Orthorhombic Ti6TeSe5 from first principles

This crystal was modelled from TiTe (P4/nmm) by replacing 83.3% of the Te by Se in an ordered pattern.

We optimised the atoms and lattice with plane-wave r2SCAN+D3(BJ) in VASP, keeping the symmetry. For comparison we relaxed it with rev-vdW-DF2 (VASP).

Computing times, on virtual CPUs of a shared Intel Xeon server
Method | k-points | One run
r2SCAN+D3(BJ) (VASP) | 7×5×7 | not given
r2SCAN+D3(BJ) (GPAW) | 7×5×7 | 10 min on 8 CPUs
rev-vdW-DF2 (VASP) | 7×5×7 | not given
One run is the wall time to compute the 12-atom cell from scratch, at fixed geometry with those k-points, plus any analysis of its bands, orbitals and charges, which differs between methods.

The density of states is a broadened average over interpolated bands, and can be 20% or more from the value at the Fermi level itself.

Property | Method and value
Formation energy (eV/atom) | r2SCAN+D3(BJ) gives −1.169, rev-vdW-DF2 gives −1.052
Volume per atom (Å³) | r2SCAN+D3(BJ) gives 18.94, rev-vdW-DF2 gives 19.01
Density of states within 0.4 eV of E_F (states/eV per atom) | r2SCAN+D3(BJ) gives 0.65, rev-vdW-DF2 gives 0.73

It has no band gap in r2SCAN+D3(BJ), and the states at the Fermi level are mainly Ti d.

Its r2SCAN+D3(BJ) energy of mixing from TiTe and TiSe in the P4/nmm structure is +9 meV/atom.

data_Ti6TeSe5
_symmetry_space_group_name_H-M 'Cmm2'
_symmetry_Int_Tables_number 35
_cell_length_a 4.821
_cell_length_b 14.47
_cell_length_c 6.514
_cell_angle_alpha 90
_cell_angle_beta 90
_cell_angle_gamma 90
loop_
_atom_site_label
_atom_site_fract_x
_atom_site_fract_y
_atom_site_fract_z
Ti1 0 0.5 0.1243
Ti2 0 0.1691 0.1231
Ti3 0 0.3337 0.8664
Ti4 0 0 0.8707
Se1 0 0.5 0.7213
Se2 0 0.1677 0.717
Se3 0 0.3329 0.2746
Te1 0 0 0.3215